Ba2Mg3HfZrCo2 (Pm)

This crystal was modelled from Ba2Mg3Zr2Co2 (P2/m; itself made from Mg3Sm4Co2 by substitution) by replacing 50% of the Zr by Hf in an ordered pattern.

PBE: plane-wave DFT (VASP), gave the structure
PET-OMat-S: machine-learned potential, relaxed for itself

Computing times, on virtual CPUs of a shared server
Method | k-points | One run
PBE (VASP) | 5×9×5 | 2.7 min on 4 CPUs
r2SCAN (VASP) | 5×9×5 | 7.7 min on 6 CPUs
PET-OMat-S | n/a | under 1 s on 1 CPU
One run is the wall time to compute the 9-atom cell from scratch, at fixed geometry with those k-points, plus any analysis of its bands, orbitals and charges, which differs between methods.

The density of states is a broadened average over interpolated bands, and can be 20% or more from the value at the Fermi level itself. The properties listed below are for a state with no moment on Co.

data_Ba2Mg3HfZrCo2
_symmetry_space_group_name_H-M 'Pm'
_symmetry_Int_Tables_number 6
_cell_length_a 8.17
_cell_length_b 3.723
_cell_length_c 8.27
_cell_angle_alpha 90
_cell_angle_beta 114.88
_cell_angle_gamma 90
loop_
_atom_site_label
_atom_site_fract_x
_atom_site_fract_y
_atom_site_fract_z
Mg1 0.1903 0 0.4959
Mg2 0.9997 0 0.002
Mg3 0.8086 0 0.501
Co1 0.3408 0 0.8973
Co2 0.6601 0 0.1039
Hf1 0.8767 0.5 0.2391
Zr1 0.1227 0.5 0.7604
Ba1 0.4078 0.5 0.2355
Ba2 0.5931 0.5 0.765

At 0 K, PET-OMat-S finds no imaginary vibration in a supercell of 18 atoms. In PBE it is unstable against its elements.

Formation energy (eV/atom): PBE gives 0.121, PET-OMat-S gives 0.125
Volume per atom (Å³): PBE gives 25.36, PET-OMat-S gives 25.27
Bulk modulus (GPa): PET-OMat-S gives 38
Density of states within 0.4 eV of E_F (states/eV per atom): PBE gives 0.85

It has no band gap in PBE.